Relaxed structures: Al

The outermost plane of Al on both faces of a (110) film of Al was replaced by Co, Ni or Cu. The film has 7 atoms in its cell. They relaxed, at the in-plane lattice that an earlier step gave it.

A (110) film of Al, about 10 Å thick, relaxed in PBEsol (VASP):
7
Lattice="2.8383 0 0 0 4.0139 0 0 0 21.4613" pbc="T T F"
Al 1.419 2.007 6.541
Al 0 0 7.827
Al 1.419 2.007 9.315
Al 0 0 10.731
Al 1.419 2.007 12.146
Al 0 0 13.634
Al 1.419 2.007 14.92

A (110) film of Al, about 10 Å thick, with Co for the outermost Al, relaxed in PBEsol (VASP):
7
Lattice="2.8383 0 0 0 4.0139 0 0 0 21.3782" pbc="T T F"
Co 1.419 2.007 6.998
Al 0 0 7.269
Al 1.419 2.007 9.233
Al 0 0 10.689
Al 1.419 2.007 12.145
Al 0 0 14.11
Co 1.419 2.007 14.38

A (110) film of Al, about 10 Å thick, with Ni for the outermost Al, relaxed in PBEsol (VASP):
7
Lattice="2.8383 0 0 0 4.0139 0 0 0 21.3782" pbc="T T F"
Ni 1.419 2.007 7.067
Al 0 0 7.48
Al 1.419 2.007 9.325
Al 0 0 10.689
Al 1.419 2.007 12.053
Al 0 0 13.898
Ni 1.419 2.007 14.311

A (110) film of Al, about 10 Å thick, with Cu for the outermost Al, relaxed in PBEsol (VASP):
7
Lattice="2.8383 0 0 0 4.0139 0 0 0 21.3782" pbc="T T F"
Cu 1.419 2.007 6.961
Al 0 0 7.671
Al 1.419 2.007 9.345
Al 0 0 10.689
Al 1.419 2.007 12.034
Al 0 0 13.708
Cu 1.419 2.007 14.417
